Relaxed structures: Bi2RuFeO6

In Bi2RuFeO6, every Bi atom was replaced by Sc, Ti, As or Sb. Each began in the structure of Bi2RuFeO6, and the atoms and the lattice relaxed within its symmetry.

Sb2RuFeO6 (R3), spin-polarized, relaxed in PBEsol:
{"group": "R3", "cell": {"a": 5.568, "c": 13.614}, "sites": [["Fe", "3a", 0, 0, 0.7266], ["O", "9b", 0.0988, 0.3608, 0.2826], ["O", "9b", 0.1056, 0.746, 0.784], ["Ru", "3a", 0, 0, 0.2143], ["Sb", "3a", 0, 0, 0.0037], ["Sb", "3a", 0, 0, 0.5096]]}
